Relaxed structures: Li3Bi

Films of Li3Bi with (0001) faces were cut to different thicknesses. Each has the bulk's composition, and bare surfaces. The in-plane lattice was held at the bulk's, and all atoms relaxed.

The (0001) surface of Li3Bi (P63/mmc), 4.2 Å film, relaxed in PBEsol (GPAW):
4
Lattice="4.7633 0 0 -2.3817 4.1252 0 0 0 15.7497" pbc="T T F"
Li 2.382 1.375 6.58
Li 0 0 7.875
Bi 0 2.75 7.875
Li 2.382 1.375 9.17

The (0001) surface of Li3Bi (P63/mmc), 8.5 Å film, relaxed in PBEsol (GPAW):
8
Lattice="4.7633 0 0 -2.3817 4.1252 0 0 0 19.9829" pbc="T T F"
Li 2.382 1.375 6.664
Bi 0 2.75 7.782
Li 0 0 8.065
Li 2.382 1.375 9.329
Li 0 2.75 10.654
Li 0 0 11.918
Bi 2.382 1.375 12.201
Li 0 2.75 13.319

The (0001) surface of Li3Bi (P63/mmc), 12.7 Å film, relaxed in PBEsol (GPAW):
12
Lattice="4.7633 0 0 -2.3817 4.1252 0 0 0 24.2161" pbc="T T F"
Li 2.382 1.375 6.65
Bi 0 2.75 7.793
Li 0 0 8.062
Li 2.382 1.375 9.29
Li 0 2.75 10.708
Li 0 0 12.108
Bi 2.382 1.375 12.108
Li 0 2.75 13.508
Li 2.382 1.375 14.926
Li 0 0 16.154
Bi 0 2.75 16.423
Li 2.382 1.375 17.567

The (0001) surface of Li3Bi (P63/mmc), 16.9 Å film, relaxed in PBEsol (GPAW):
16
Lattice="4.7633 0 0 -2.3817 4.1252 0 0 0 28.4492" pbc="T T F"
Li 2.382 1.375 6.652
Bi 0 2.75 7.792
Li 0 0 8.061
Li 2.382 1.375 9.296
Li 0 2.75 10.701
Li 0 0 12.093
Bi 2.382 1.375 12.119
Li 0 2.75 13.471
Li 2.382 1.375 14.978
Bi 0 2.75 16.33
Li 0 0 16.356
Li 2.382 1.375 17.748
Li 0 2.75 19.153
Li 0 0 20.388
Bi 2.382 1.375 20.657
Li 0 2.75 21.797
